Relaxed structures: Y2Se3

In Y2Se3, a fraction x of the Se atoms was replaced by S. Every composition used one cell of 10 atoms with 6 of these sites, and the atoms and the lattice relaxed.

Y2Se2S (P-1), relaxed in PBEsol:
{"group": "P-1", "cell": {"a": 6.894, "b": 6.902, "c": 6.926, "alpha": 98.46, "beta": 119.6, "gamma": 102.01}, "sites": [["S", "2i", 0.0967, 0.2252, 0.408], ["Se", "2i", 0.2486, 0.7456, 0.2531], ["Se", "2i", 0.4283, 0.254, 0.0885], ["Y", "1a", 0, 0, 0], ["Y", "1h", 0.5, 0.5, 0.5], ["Y", "2i", 0.323, 0.9926, 0.6632]]}

Y2SeS2 (C2/m), relaxed in PBEsol:
{"group": "C2/m", "cell": {"a": 6.908, "b": 11.778, "c": 6.85, "beta": 111.57}, "sites": [["S", "8j", 0.2415, 0.3393, 0.7674], ["Se", "4i", 0.2459, 0, 0.7401], ["Y", "2a", 0, 0, 0], ["Y", "2d", 0, 0.5, 0.5], ["Y", "4g", 0, 0.328, 0]]}

Y4SeS5 (Cm), relaxed in PBEsol:
{"group": "Cm", "cell": {"a": 6.843, "b": 11.747, "c": 6.758, "beta": 110.62}, "sites": [["S", "2a", 0.2661, 0, 0.7597], ["S", "4b", 0.2418, 0.3381, 0.7613], ["S", "4b", 0.2518, 0.1604, 0.2338], ["Se", "2a", 0.2553, 0.5, 0.2612], ["Y", "2a", 0.0016, 0, 0.9881], ["Y", "2a", 0.4913, 0, 0.5011], ["Y", "4b", 0.4993, 0.1706, 0.9999]]}

Y2S3 (C2/m), relaxed in r2SCAN:
{"group": "C2/m", "cell": {"a": 6.862, "b": 11.861, "c": 6.758, "beta": 109.53}, "sites": [["S", "4i", 0.2322, 0.5, 0.2393], ["S", "8j", 0.2488, 0.3394, 0.7623], ["Y", "2a", 0, 0, 0], ["Y", "2d", 0, 0.5, 0.5], ["Y", "4g", 0, 0.3306, 0]]}
